Relaxed structures from a DFT study of In on Al's site in AlN (P63mc)

They can include metastable forms and reference structures, such as a clean host or a free molecule. Learned potentials proposed many of the starting structures, and made any amorphous part.

A periodic cell (Al31InN32), relaxed in r2SCAN:
64
Lattice="7.7677 2.6908 -4.9791 -1.5535 8.0724 -4.9791 7.7677 2.6908 4.9791" pbc="T T T"
N 4.651 9.884 -8.05
N 7.765 9.874 -8.043
Al 3.104 8.975 -7.456
Al 6.203 8.985 -7.459
N 4.658 6.28 -5.554
N 7.753 6.459 -5.623
N 3.129 8.971 -5.561
N 6.198 9.004 -5.566
N 9.327 8.993 -5.562
N 10.857 11.643 -5.562
In 7.764 4.487 -4.967
Al 0.021 7.148 -4.968
Al 3.1 7.179 -4.973
Al 6.19 7.223 -4.97
Al 9.319 7.216 -4.971
Al 4.656 9.872 -4.962
Al 7.763 9.862 -4.967
Al 10.864 9.872 -4.965
Al 12.392 12.539 -4.971
N 1.558 4.497 -3.077
N 4.653 4.488 -3.066
N 10.866 4.483 -3.064
N 3.102 7.178 -3.077
N 6.207 7.18 -3.066
N 9.301 7.175 -3.071
N 12.394 7.192 -3.079
N 4.653 9.856 -3.077
N 7.76 9.851 -3.08
N 10.862 9.874 -3.064
N 13.951 9.887 -3.079
N 7.757 4.49 -2.864
Al 3.096 3.591 -2.477
Al 1.555 6.283 -2.478
Al 4.653 6.282 -2.483
Al 10.855 6.28 -2.48
Al 3.104 8.965 -2.478
Al 6.206 8.976 -2.477
Al 9.314 8.969 -2.477
Al 12.415 8.977 -2.476
Al 6.183 3.585 -2.425
Al 9.331 3.581 -2.425
Al 7.755 6.306 -2.425
N 1.702 0.811 -0.644
N 3.088 3.587 -0.576
N 13.818 6.201 -0.643
N 4.645 6.287 -0.585
N 10.837 6.274 -0.586
N 9.331 8.948 -0.583
N 6.205 8.985 -0.577
N 6.183 3.594 -0.534
N 9.322 3.587 -0.535
N 7.747 6.302 -0.534
Al 3.14 1.789 0.012
Al 4.632 4.501 0.015
Al 7.753 4.492 0.013
Al 10.876 4.49 0.013
Al 6.186 7.191 0.014
Al 9.313 7.176 0.017
Al 12.374 7.173 0.009
N 7.755 4.492 1.94
N 10.884 4.499 1.9
Al 6.17 3.578 2.465
Al 9.342 3.575 2.462
Al 7.754 6.32 2.465

A periodic cell (Al31InN32, charge +2), relaxed in r2SCAN:
64
Lattice="7.7677 2.6908 -4.9791 -1.5535 8.0724 -4.9791 7.7677 2.6908 4.9791" pbc="T T T"
N 4.671 9.87 -8.076
N 7.775 9.867 -8.055
Al 6.223 8.975 -7.488
N 4.668 6.275 -5.566
N 7.781 6.43 -5.593
N 3.155 8.955 -5.571
N 6.23 8.992 -5.573
N 9.333 9.006 -5.573
N 10.852 11.643 -5.567
Al 3.112 7.169 -4.982
Al 6.204 7.217 -4.992
Al 9.341 7.238 -4.989
Al 4.683 9.84 -5.013
Al 7.785 9.873 -4.969
Al 10.876 9.866 -4.97
Al 12.398 12.498 -5.027
In 7.864 4.523 -4.85
N 1.551 4.482 -3.057
N 4.662 4.497 -3.087
N 10.879 4.489 -3.089
N 3.098 7.184 -3.077
N 6.205 7.187 -3.079
N 9.32 7.185 -3.09
N 12.403 7.18 -3.075
N 4.659 9.855 -3.067
N 7.774 9.866 -3.06
N 10.88 9.869 -3.08
N 13.988 9.87 -3.058
N 7.758 4.488 -2.798
Al 0.001 3.591 -2.487
Al 3.101 3.587 -2.495
Al 6.15 3.554 -2.505
Al 1.558 6.281 -2.484
Al 4.648 6.298 -2.509
Al 10.853 6.272 -2.489
Al 3.092 8.965 -2.491
Al 6.229 8.97 -2.488
Al 9.336 8.97 -2.484
Al 12.426 8.985 -2.493
Al 10.887 11.648 -2.496
Al 9.387 3.549 -2.443
Al 7.763 6.366 -2.437
N 13.856 6.205 -0.76
N 1.708 0.83 -0.618
N 3.102 3.59 -0.584
N 9.328 3.595 -0.554
N 4.66 6.285 -0.592
N 10.839 6.268 -0.587
N 9.344 8.945 -0.589
N 6.221 8.965 -0.583
N 6.203 3.586 -0.509
N 7.768 6.285 -0.546
Al 3.179 1.793 -0.01
Al 4.634 4.507 -0.039
Al 7.786 4.498 -0.024
Al 10.879 4.487 0.011
Al 6.207 7.176 0.012
Al 9.321 7.179 0.028
Al 12.365 7.173 -0.045
Al 7.807 9.835 -0.004
N 7.801 4.496 1.909
N 10.888 4.484 1.918
Al 6.208 3.595 2.362
Al 9.337 3.58 2.483

A periodic cell (Al31InN32, charge +2), relaxed in r2SCAN:
64
Lattice="7.7677 2.6908 -4.9791 -1.5535 8.0724 -4.9791 7.7677 2.6908 4.9791" pbc="T T T"
N 4.664 9.878 -8.056
N 7.775 9.872 -8.05
Al 3.118 8.969 -7.472
Al 6.216 8.985 -7.478
N 4.676 6.276 -5.563
N 7.773 6.465 -5.624
N 3.149 8.965 -5.567
N 6.218 9.001 -5.568
N 9.344 8.993 -5.569
N 10.869 11.639 -5.57
In 7.779 4.486 -4.979
Al 3.116 7.173 -4.99
Al 6.2 7.221 -4.985
Al 9.342 7.22 -4.985
Al 4.671 9.87 -4.983
Al 7.781 9.86 -4.984
Al 10.881 9.869 -4.978
Al 12.406 12.525 -4.989
N 1.564 4.492 -3.076
N 4.662 4.487 -3.072
N 10.879 4.483 -3.072
N 3.114 7.176 -3.083
N 6.217 7.18 -3.071
N 9.317 7.177 -3.076
N 12.411 7.184 -3.081
N 4.662 9.859 -3.077
N 7.774 9.854 -3.081
N 10.877 9.871 -3.071
N 13.971 9.883 -3.08
N 7.774 4.489 -2.844
Al 3.108 3.59 -2.495
Al 1.566 6.284 -2.494
Al 4.663 6.281 -2.501
Al 10.865 6.276 -2.499
Al 3.112 8.962 -2.497
Al 6.218 8.976 -2.496
Al 9.332 8.97 -2.491
Al 12.427 8.975 -2.496
Al 6.183 3.577 -2.447
Al 9.357 3.572 -2.437
Al 7.767 6.319 -2.442
N 1.729 0.802 -0.649
N 3.107 3.584 -0.581
N 13.825 6.189 -0.642
N 4.663 6.284 -0.589
N 10.851 6.267 -0.591
N 9.349 8.942 -0.589
N 6.223 8.98 -0.583
N 6.202 3.592 -0.544
N 9.334 3.585 -0.539
N 7.762 6.295 -0.541
Al 3.165 1.789 -0.005
Al 4.649 4.499 -0.008
Al 7.768 4.489 0.001
Al 10.891 4.485 -0.005
Al 6.2 7.188 -0.004
Al 9.328 7.173 0.002
Al 12.383 7.174 -0.009
Al 7.806 9.828 -0.005
N 7.767 4.488 1.926
N 10.894 4.494 1.899
Al 6.193 3.583 2.443
Al 9.346 3.579 2.441
Al 7.766 6.306 2.447

A periodic cell (Al31InN32, charge -2), relaxed in r2SCAN:
64
Lattice="7.7677 2.6908 -4.9791 -1.5535 8.0724 -4.9791 7.7677 2.6908 4.9791" pbc="T T T"
N 4.649 9.893 -8.052
N 7.776 9.875 -8.044
Al 3.103 8.982 -7.451
Al 6.204 8.992 -7.458
N 7.746 6.551 -5.774
N 4.651 6.284 -5.557
N 3.118 8.953 -5.561
N 6.193 9.008 -5.566
N 9.352 8.968 -5.558
N 10.891 11.635 -5.558
Al 0.013 7.188 -4.988
Al 3.101 7.178 -4.969
Al 6.217 7.196 -4.99
Al 9.283 7.173 -4.989
Al 4.637 9.848 -4.958
Al 7.785 9.822 -4.953
Al 10.867 9.871 -4.966
Al 12.411 12.591 -4.989
In 7.726 4.516 -4.878
N 1.589 4.507 -3.096
N 4.66 4.484 -3.068
N 10.871 4.472 -3.064
N 3.105 7.176 -3.072
N 6.213 7.176 -3.069
N 9.292 7.171 -3.073
N 12.359 7.215 -3.092
N 4.659 9.825 -3.092
N 7.756 9.822 -3.081
N 10.851 9.879 -3.067
N 13.912 9.905 -3.095
Al 3.1 3.594 -2.478
Al 1.556 6.27 -2.47
Al 4.663 6.277 -2.492
Al 10.849 6.274 -2.479
Al 3.115 8.97 -2.47
Al 6.206 8.972 -2.478
Al 9.307 8.966 -2.472
Al 12.404 8.983 -2.477
Al 6.204 3.594 -2.388
Al 9.348 3.571 -2.354
Al 7.756 6.276 -2.396
N 7.785 4.469 -2.149
N 13.744 6.166 -0.786
N 1.731 0.794 -0.746
N 3.066 3.58 -0.584
N 4.645 6.287 -0.597
N 10.832 6.276 -0.588
N 6.2 9.008 -0.584
N 9.34 8.967 -0.583
N 6.071 3.536 -0.466
N 7.741 6.425 -0.47
N 9.45 3.514 -0.444
Al 7.759 4.488 -0.21
Al 3.101 1.776 -0.008
Al 4.592 4.498 0.018
Al 10.922 4.491 0.027
Al 6.17 7.226 0.015
Al 9.325 7.203 0.018
Al 12.413 7.163 -0.01
N 7.755 4.492 1.812
N 10.907 4.516 1.899
Al 6.18 3.588 2.372
Al 9.323 3.586 2.393
Al 7.75 6.309 2.367

A periodic cell (Al31InN32, charge -4), relaxed in r2SCAN:
64
Lattice="7.7677 2.6908 -4.9791 -1.5535 8.0724 -4.9791 7.7677 2.6908 4.9791" pbc="T T T"
N 4.649 9.893 -8.057
N 7.786 9.838 -8.036
Al 6.206 8.972 -7.463
Al 3.064 8.993 -7.439
N 0.414 8.709 -5.963
N 7.799 6.531 -5.767
N 4.619 6.299 -5.593
N 6.205 8.938 -5.589
N 9.378 8.944 -5.576
N 3.125 8.974 -5.556
N 10.91 11.596 -5.574
Al 6.237 7.055 -4.952
Al 0.001 7.244 -4.989
Al 3.09 7.191 -4.992
Al 9.309 7.151 -4.976
Al 4.664 9.824 -5.003
Al 7.787 9.8 -5.036
Al 10.873 9.855 -4.968
Al 12.422 12.571 -5.001
Al 4.845 4.512 -4.924
In 7.64 4.531 -4.708
N 7.753 9.781 -3.18
N 1.579 4.494 -3.097
N 3.106 7.182 -3.087
N 9.306 7.183 -3.058
N 12.379 7.229 -3.138
N 4.687 9.806 -3.15
N 10.847 9.886 -3.076
N 13.922 9.887 -3.1
N 4.573 4.501 -2.994
N 10.936 4.498 -3.04
N 6.198 7.206 -3.025
Al 3.067 3.57 -2.476
Al 9.299 3.628 -2.538
Al 6.19 3.654 -2.461
Al 1.569 6.256 -2.484
Al 4.653 6.285 -2.483
Al 10.895 6.294 -2.46
Al 3.151 8.979 -2.481
Al 6.218 8.995 -2.495
Al 9.291 9.005 -2.451
Al 12.4 8.982 -2.487
Al 7.747 6.34 -2.354
N 7.762 4.543 -2.148
N 13.695 6.05 -0.895
N 3.072 3.559 -0.584
N 4.66 6.285 -0.589
N 10.894 6.308 -0.583
N 9.338 8.942 -0.566
N 6.215 8.999 -0.593
N 6.099 3.523 -0.504
N 9.456 3.507 -0.526
N 7.768 6.437 -0.45
Al 7.779 4.487 -0.243
Al 10.942 4.503 -0.055
Al 3.006 1.751 0.007
Al 4.609 4.473 -0.021
Al 6.19 7.226 0.015
Al 9.373 7.195 0.023
N 7.768 4.482 1.768
N 10.927 4.539 1.805
Al 6.191 3.564 2.318
Al 9.364 3.556 2.277
Al 7.762 6.284 2.377

A periodic cell (Al31InN32, charge -4, atomic moments summing to 0.9 μB), relaxed in r2SCAN:
64
Lattice="7.7677 2.6908 -4.9791 -1.5535 8.0724 -4.9791 7.7677 2.6908 4.9791" pbc="T T T"
N 4.639 9.85 -8.015
N 7.801 9.819 -8.01
Al 6.212 8.958 -7.452
Al 3.075 8.977 -7.435
N 7.749 6.622 -5.858
N 4.622 6.301 -5.581
N 6.19 8.972 -5.571
N 9.387 8.926 -5.548
N 3.096 8.97 -5.546
N 10.945 11.623 -5.548
Al 4.721 4.493 -4.988
Al 6.237 7.118 -4.988
Al 9.272 7.08 -4.965
Al 3.076 7.194 -4.971
Al -0.048 7.256 -4.967
Al 4.64 9.835 -4.99
Al 7.801 9.79 -5.01
Al 10.879 9.864 -4.965
Al 12.488 12.65 -4.965
In 7.782 4.471 -4.721
N 1.605 4.489 -3.131
N 4.642 4.483 -3.063
N 3.112 7.173 -3.07
N 6.207 7.191 -3.064
N 12.368 7.233 -3.142
N 4.685 9.818 -3.134
N 7.762 9.801 -3.147
N 10.847 9.882 -3.067
N 13.904 9.89 -3.14
N 10.934 4.481 -3.031
N 9.325 7.203 -3.037
Al 3.099 3.577 -2.501
Al 6.226 3.59 -2.45
Al 1.576 6.23 -2.455
Al 4.671 6.273 -2.504
Al 10.885 6.287 -2.471
Al 3.162 8.976 -2.454
Al 6.221 8.981 -2.502
Al 9.298 8.992 -2.454
Al 12.402 8.985 -2.494
Al 9.342 3.577 -2.448
Al 7.772 6.268 -2.448
N 7.787 4.474 -2.134
N 1.848 0.729 -0.9
N 13.662 6.118 -0.887
N 3.092 3.582 -0.617
N 4.655 6.282 -0.615
N 10.857 6.299 -0.59
N 6.212 8.983 -0.619
N 9.315 8.98 -0.566
N 6.085 3.525 -0.497
N 9.477 3.498 -0.491
N 7.757 6.421 -0.496
Al 7.775 4.481 -0.238
Al 3.017 1.793 0.012
Al 4.606 4.489 -0.023
Al 10.958 4.494 -0.03
Al 6.183 7.22 -0.022
Al 9.336 7.21 -0.009
N 7.765 4.486 1.761
N 10.927 4.524 1.833
Al 6.184 3.583 2.326
Al 9.345 3.574 2.308
Al 7.756 6.304 2.331

A periodic cell (Al31InN32, charge -3, atomic moments summing to 0.4 μB), relaxed in r2SCAN:
64
Lattice="7.7677 2.6908 -4.9791 -1.5535 8.0724 -4.9791 7.7677 2.6908 4.9791" pbc="T T T"
N 4.646 9.895 -8.047
N 7.775 9.863 -8.045
Al 6.203 8.986 -7.455
Al 3.083 8.989 -7.442
N 7.762 6.552 -5.774
N 4.624 6.295 -5.572
N 3.099 8.966 -5.554
N 6.189 8.971 -5.57
N 9.359 8.954 -5.561
N 10.901 11.615 -5.555
Al 4.742 4.494 -4.958
Al 6.219 7.127 -4.97
Al 0.009 7.197 -4.993
Al 3.088 7.188 -4.974
Al 9.288 7.151 -4.975
Al 4.637 9.832 -4.971
Al 7.78 9.816 -4.996
Al 10.867 9.86 -4.964
Al 12.417 12.58 -4.988
In 7.734 4.541 -4.797
N 1.581 4.505 -3.095
N 3.106 7.176 -3.074
N 9.301 7.178 -3.055
N 12.371 7.224 -3.104
N 4.673 9.815 -3.11
N 7.754 9.802 -3.13
N 10.848 9.884 -3.068
N 13.912 9.901 -3.097
N 4.615 4.485 -3.034
N 10.92 4.488 -3.038
N 6.205 7.192 -3.044
Al 3.078 3.581 -2.475
Al 9.312 3.621 -2.46
Al 1.557 6.269 -2.471
Al 4.66 6.275 -2.487
Al 10.874 6.284 -2.462
Al 3.135 8.97 -2.464
Al 6.212 8.981 -2.482
Al 9.3 8.981 -2.466
Al 12.401 8.985 -2.477
Al 6.188 3.619 -2.407
Al 7.75 6.305 -2.373
N 7.749 4.507 -2.13
N 1.801 0.719 -0.857
N 13.745 6.116 -0.821
N 3.068 3.573 -0.584
N 4.65 6.281 -0.591
N 10.874 6.297 -0.576
N 6.204 8.998 -0.584
N 9.338 8.955 -0.578
N 6.073 3.522 -0.472
N 9.447 3.514 -0.496
N 7.756 6.435 -0.455
Al 7.76 4.487 -0.219
Al 3.029 1.77 0.014
Al 4.596 4.483 0.009
Al 10.926 4.494 -0.012
Al 6.177 7.222 0.017
Al 9.351 7.199 0.023
N 7.755 4.49 1.791
N 10.91 4.522 1.857
Al 9.333 3.57 2.337
Al 6.187 3.576 2.358
Al 7.751 6.3 2.372

A periodic cell (Al31InN32, charge -1, atomic moments summing to 0.6 μB), relaxed in r2SCAN:
64
Lattice="7.7677 2.6908 -4.9791 -1.5535 8.0724 -4.9791 7.7677 2.6908 4.9791" pbc="T T T"
N 4.646 9.882 -8.047
N 7.772 9.869 -8.041
Al 3.098 8.975 -7.452
Al 6.203 8.987 -7.457
N 7.749 6.504 -5.684
N 4.648 6.285 -5.554
N 3.128 8.968 -5.559
N 6.196 9.006 -5.564
N 9.339 8.983 -5.56
N 10.871 11.636 -5.56
Al 0.013 7.171 -4.976
Al 3.096 7.182 -4.972
Al 6.2 7.208 -4.978
Al 9.304 7.195 -4.977
Al 7.773 9.844 -4.964
Al 4.651 9.862 -4.959
Al 10.866 9.87 -4.965
Al 12.402 12.564 -4.977
In 7.753 4.482 -4.904
N 1.568 4.498 -3.082
N 4.651 4.485 -3.065
N 10.874 4.479 -3.062
N 3.104 7.177 -3.075
N 6.21 7.183 -3.065
N 9.3 7.18 -3.068
N 12.38 7.204 -3.087
N 4.657 9.846 -3.085
N 7.757 9.838 -3.086
N 10.859 9.875 -3.066
N 13.935 9.893 -3.083
N 7.765 4.49 -2.578
Al 3.095 3.59 -2.478
Al 1.557 6.275 -2.474
Al 4.658 6.28 -2.487
Al 10.853 6.279 -2.478
Al 3.112 8.968 -2.474
Al 6.206 8.979 -2.477
Al 9.311 8.974 -2.473
Al 12.41 8.98 -2.473
Al 6.179 3.58 -2.403
Al 9.346 3.573 -2.397
Al 7.757 6.316 -2.399
N 1.743 0.791 -0.71
N 13.765 6.178 -0.714
N 3.085 3.588 -0.58
N 4.648 6.287 -0.59
N 10.829 6.276 -0.585
N 6.202 8.988 -0.58
N 9.331 8.954 -0.58
N 6.143 3.572 -0.508
N 9.369 3.56 -0.505
N 7.745 6.349 -0.505
Al 7.757 4.491 -0.093
Al 3.122 1.785 0.003
Al 4.618 4.501 0.017
Al 10.897 4.491 0.015
Al 6.179 7.204 0.019
Al 9.318 7.188 0.022
Al 12.389 7.17 0.001
N 7.754 4.491 1.872
N 10.894 4.507 1.893
Al 6.176 3.586 2.426
Al 9.334 3.581 2.427
Al 7.751 6.309 2.432

A periodic cell (Al77InN78), relaxed in r2SCAN:
156
Lattice="10.8748 2.6908 4.9791 6.2141 5.3816 -9.9581 -1.5535 8.0724 9.9581" pbc="T T T"
Al 7.789 6.268 -7.402
N 10.869 6.277 -5.555
N 4.643 6.27 -5.518
N 7.78 6.272 -5.515
Al 4.657 4.478 -4.955
Al 7.767 4.481 -4.951
Al 6.211 7.179 -4.972
Al 9.326 7.178 -4.952
Al 12.421 7.173 -4.971
N 4.663 4.482 -3.06
N 7.768 4.481 -3.056
N 6.213 7.178 -3.068
N 9.326 7.177 -3.057
N 12.427 7.176 -3.068
N 15.534 7.179 -3.068
N 7.772 9.864 -3.063
N 10.872 9.869 -3.07
N 13.982 9.865 -3.069
Al 3.107 3.588 -2.483
Al 6.213 3.584 -2.476
Al 4.661 6.28 -2.481
Al 7.765 6.281 -2.484
Al 10.876 6.277 -2.474
Al 13.981 6.278 -2.482
Al 6.214 8.971 -2.48
Al 9.323 8.971 -2.474
Al 12.424 8.971 -2.48
Al 15.512 8.958 -2.425
N 3.102 3.586 -0.579
N 6.212 3.585 -0.581
N 4.661 6.28 -0.579
N 7.764 6.282 -0.587
N 10.878 6.274 -0.573
N 13.984 6.278 -0.587
N 6.214 8.97 -0.578
N 9.326 8.965 -0.58
N 12.427 8.972 -0.582
N 7.79 11.634 -0.58
N 4.664 11.67 -0.578
N 10.881 11.655 -0.58
N 13.984 11.66 -0.576
Al 3.158 1.787 0.011
Al 1.57 4.531 0.009
Al 4.66 4.485 0.006
Al 7.761 4.49 -0.003
Al 10.877 4.483 0.023
Al 3.117 7.191 0.01
Al 6.213 7.176 0.009
Al 9.317 7.175 -0.002
Al 12.435 7.179 0
Al 4.663 9.873 0.009
Al 7.775 9.854 0.01
Al 10.874 9.864 0.011
Al 13.973 9.87 0.025
Al 6.247 12.522 0.012
Al 9.331 12.554 0.009
Al 12.43 12.556 0.01
N 3.106 1.792 1.914
N 1.548 4.487 1.911
N 4.651 4.488 1.905
N 7.748 4.493 1.888
N 10.875 4.485 1.938
N 3.108 7.18 1.908
N 6.209 7.178 1.91
N 9.305 7.186 1.889
N 12.443 7.189 1.891
N 4.661 9.873 1.909
N 7.762 9.869 1.908
N 10.873 9.866 1.911
N 13.982 9.874 1.918
N 6.215 12.562 1.914
N 9.32 12.558 1.91
N 12.426 12.553 1.909
N 15.532 12.56 1.921
N -0.001 1.796 2.126
Al 3.101 3.588 2.501
Al 6.203 3.59 2.496
Al 9.285 3.57 2.46
Al 1.556 6.283 2.498
Al 4.657 6.28 2.5
Al 7.764 6.281 2.492
Al 10.874 6.319 2.459
Al 3.109 8.972 2.497
Al 6.212 8.972 2.499
Al 9.315 8.975 2.497
Al 12.431 8.977 2.502
Al 4.66 11.665 2.502
Al 7.768 11.661 2.503
Al 10.872 11.66 2.501
Al 13.98 11.665 2.507
Al 12.426 14.344 2.501
Al 9.324 14.35 2.504
N 9.148 3.491 4.328
N 10.873 6.477 4.327
N -0.004 3.609 4.439
N 3.094 3.586 4.402
N 6.173 3.585 4.396
N 1.559 6.28 4.396
N 4.657 6.281 4.4
N 7.768 6.277 4.397
N 3.11 8.971 4.394
N 6.212 8.971 4.399
N 9.304 9.002 4.396
N 12.442 9.004 4.4
N 4.66 11.664 4.403
N 7.762 11.668 4.403
N 10.867 11.66 4.399
N 13.985 11.671 4.405
N 12.407 14.323 4.4
Al 1.554 4.492 5.003
Al 4.64 4.488 4.989
Al 7.715 4.478 4.987
In 10.875 4.485 4.987
Al 3.107 7.181 4.989
Al 6.211 7.176 4.988
Al 9.3 7.221 4.985
Al 1.56 9.868 4.978
Al 4.66 9.868 4.987
Al 7.758 9.88 4.991
Al 10.871 9.872 4.987
Al 12.419 12.544 4.993
Al 9.318 12.557 4.992
Al 13.952 15.212 4.989
N 0.005 7.158 6.87
N 3.109 7.177 6.889
N 6.216 7.175 6.887
N 9.321 7.176 6.887
N 1.571 9.873 6.869
N 4.667 9.866 6.884
N 7.768 9.87 6.891
N 10.875 9.867 6.889
N 9.32 12.557 6.893
N 12.426 12.555 6.893
Al 0.035 8.95 7.44
Al 1.559 6.273 7.481
Al 4.663 6.279 7.48
Al 7.769 6.278 7.481
Al 10.872 6.307 7.533
Al 3.117 8.971 7.477
Al 6.216 8.969 7.477
Al 9.32 8.97 7.476
Al 7.769 11.661 7.486
Al 10.873 11.659 7.481
N 0.173 8.873 9.308
N 3.146 8.966 9.377
N 6.223 8.966 9.374
N 9.323 8.969 9.371
N 7.771 11.662 9.387
N 10.874 11.66 9.383
Al 9.314 7.183 9.984
Al 4.68 9.867 9.971
Al 7.772 9.861 9.959
Al 10.877 9.859 9.958
N 7.766 9.849 11.85
N 4.662 9.867 11.871
Al 9.322 8.972 12.456

A periodic cell (Al77InN78, charge -2), relaxed in r2SCAN:
156
Lattice="10.8748 2.6908 4.9791 6.2141 5.3816 -9.9581 -1.5535 8.0724 9.9581" pbc="T T T"
Al 7.796 6.269 -7.337
N 6.23 7.167 -7.124
N 10.907 6.281 -5.559
N 4.532 6.213 -5.444
N 7.899 6.211 -5.424
Al 6.213 7.181 -5.184
Al 12.45 7.186 -4.983
Al 4.638 4.459 -4.942
Al 9.366 7.182 -4.936
N 4.662 4.462 -3.051
N 6.208 7.184 -3.146
N 12.437 7.183 -3.079
N 15.536 7.187 -3.074
N 10.876 9.882 -3.079
N 13.984 9.864 -3.071
N 7.766 4.456 -3.048
N 9.35 7.197 -3.047
N 7.788 9.888 -3.05
Al 7.752 6.292 -2.562
Al 3.098 3.582 -2.489
Al 6.209 3.574 -2.478
Al 4.669 6.288 -2.542
Al 10.888 6.282 -2.487
Al 13.992 6.282 -2.499
Al 6.212 8.963 -2.54
Al 9.329 8.987 -2.477
Al 12.429 8.982 -2.49
Al 15.529 8.97 -2.385
N 3.101 3.586 -0.588
N 6.208 3.582 -0.589
N 4.666 6.279 -0.615
N 7.758 6.289 -0.648
N 10.883 6.278 -0.595
N 13.977 6.257 -0.612
N 6.212 8.971 -0.613
N 9.322 8.976 -0.589
N 12.396 8.982 -0.596
N 7.783 11.639 -0.573
N 4.668 11.676 -0.587
N 10.874 11.665 -0.582
N 13.976 11.666 -0.575
Al 3.113 1.783 0.007
Al 4.653 4.487 -0.012
Al 7.754 4.506 -0.044
Al 10.879 4.484 -0.011
Al 3.126 7.185 -0.012
Al 6.214 7.179 -0.032
Al 9.307 7.176 -0.047
Al 12.445 7.186 -0.028
Al 4.67 9.882 -0.013
Al 7.764 9.856 -0.006
Al 10.861 9.869 0.01
Al 13.94 9.868 0.043
Al 6.234 12.569 0.007
Al 9.319 12.564 0.008
N 7.74 4.511 1.837
N 9.29 7.185 1.833
N 12.459 7.189 1.847
N 3.111 1.787 1.92
N 1.546 4.489 1.908
N 4.651 4.487 1.895
N 10.874 4.487 1.877
N 3.116 7.183 1.891
N 6.207 7.183 1.88
N 4.667 9.882 1.894
N 7.765 9.864 1.897
N 10.867 9.864 1.909
N 13.954 9.885 1.934
N 6.226 12.569 1.918
N 9.323 12.56 1.912
N 12.418 12.563 1.907
N 15.51 12.574 1.932
Al 9.284 3.578 2.414
Al 10.874 6.32 2.406
Al 3.093 3.585 2.497
Al 6.219 3.602 2.491
Al 1.562 6.28 2.483
Al 4.662 6.28 2.482
Al 7.767 6.283 2.466
Al 3.118 8.975 2.477
Al 6.212 8.972 2.482
Al 9.315 8.954 2.492
Al 12.421 8.959 2.508
Al 4.664 11.683 2.495
Al 7.768 11.657 2.496
Al 10.873 11.658 2.498
Al 13.972 11.67 2.51
Al 9.331 14.358 2.502
Al 12.44 14.361 2.503
N 9.086 3.455 4.215
N 10.878 6.559 4.204
N 3.098 3.594 4.402
N 6.176 3.6 4.392
N 1.578 6.306 4.38
N 4.661 6.288 4.386
N 7.766 6.281 4.372
N 3.117 8.975 4.374
N 6.209 8.969 4.386
N 9.298 8.991 4.391
N 12.451 9.001 4.403
N 7.777 11.643 4.395
N 4.661 11.664 4.401
N 10.871 11.653 4.395
N 13.987 11.673 4.405
N 12.424 14.316 4.399
N -0.005 3.736 4.509
Al 1.563 4.524 5.017
Al 4.647 4.495 4.98
Al 7.762 4.476 4.974
Al 3.115 7.192 4.981
Al 6.222 7.172 4.974
Al 9.332 7.182 4.97
Al 12.417 7.192 4.975
Al 1.557 9.863 4.955
Al 4.66 9.869 4.977
Al 7.763 9.864 4.979
Al 10.872 9.856 4.973
Al 6.234 12.529 5.022
Al 12.424 12.545 4.985
Al 9.32 12.559 4.978
Al 13.97 15.255 4.974
In 10.849 4.511 5.114
N -0.002 7.154 6.837
N 1.572 9.877 6.835
N 3.11 7.186 6.884
N 6.221 7.172 6.877
N 9.326 7.175 6.883
N 4.662 9.857 6.875
N 7.765 9.864 6.878
N 10.875 9.865 6.876
N 9.322 12.558 6.88
N 12.429 12.553 6.88
Al 0.024 8.956 7.414
Al 1.55 6.294 7.488
Al 4.663 6.287 7.476
Al 7.782 6.272 7.477
Al 3.1 8.978 7.481
Al 6.214 8.965 7.465
Al 9.321 8.962 7.46
Al 7.771 11.656 7.473
Al 10.877 11.656 7.462
Al 10.876 6.285 7.566
N 0.205 8.858 9.227
N 9.308 8.988 9.347
N 3.142 8.977 9.381
N 6.214 8.969 9.359
N 7.766 11.667 9.364
N 10.875 11.653 9.356
Al 7.766 9.868 9.935
Al 10.874 9.852 9.935
Al 6.212 7.181 9.966
Al 9.302 7.213 9.997
Al 4.674 9.871 9.97
N 7.77 9.845 11.809
N 4.672 9.875 11.868
Al 9.319 8.986 12.449

A periodic cell (Al31InN32), relaxed in HSE06:
64
Lattice="7.7677 2.6908 -4.9791 -1.5535 8.0724 -4.9791 7.7677 2.6908 4.9791" pbc="T T T"
N 4.649 9.883 -8.049
N 7.762 9.876 -8.046
Al 3.105 8.973 -7.458
Al 6.202 8.987 -7.46
N 4.66 6.278 -5.554
N 7.755 6.475 -5.625
N 3.133 8.967 -5.562
N 6.2 9.006 -5.565
N 9.327 8.996 -5.562
N 10.853 11.641 -5.562
In 7.756 4.491 -4.97
Al 3.106 7.176 -4.974
Al 6.188 7.226 -4.968
Al 9.324 7.22 -4.971
Al 4.657 9.875 -4.96
Al 7.764 9.865 -4.965
Al 10.868 9.87 -4.965
Al 12.39 12.532 -4.97
N 1.555 4.501 -3.074
N 4.649 4.488 -3.064
N 10.863 4.484 -3.067
N 3.099 7.179 -3.078
N 6.205 7.184 -3.064
N 9.301 7.176 -3.07
N 12.394 7.19 -3.077
N 4.647 9.856 -3.074
N 7.761 9.851 -3.077
N 10.865 9.872 -3.065
N 13.951 9.889 -3.077
N 7.758 4.49 -2.857
Al 3.093 3.591 -2.477
Al 1.552 6.288 -2.478
Al 4.65 6.284 -2.484
Al 10.853 6.28 -2.481
Al 3.098 8.965 -2.479
Al 6.204 8.98 -2.476
Al 9.317 8.969 -2.478
Al 12.417 8.975 -2.475
Al 6.182 3.585 -2.427
Al 9.333 3.581 -2.422
Al 7.753 6.308 -2.426
N 1.714 0.804 -0.645
N 3.091 3.588 -0.577
N 13.805 6.191 -0.646
N 4.649 6.284 -0.585
N 10.835 6.272 -0.586
N 9.335 8.947 -0.583
N 6.205 8.983 -0.576
N 6.186 3.595 -0.537
N 9.319 3.588 -0.534
N 7.747 6.299 -0.537
Al 3.147 1.789 0.009
Al 4.635 4.499 0.016
Al 7.753 4.493 0.018
Al 10.874 4.488 0.013
Al 6.188 7.191 0.016
Al 9.311 7.175 0.019
Al 12.371 7.172 0.011
Al 7.791 9.833 0.009
N 7.756 4.491 1.938
N 10.884 4.497 1.901
Al 6.174 3.58 2.463
Al 9.341 3.576 2.461
Al 7.753 6.317 2.463
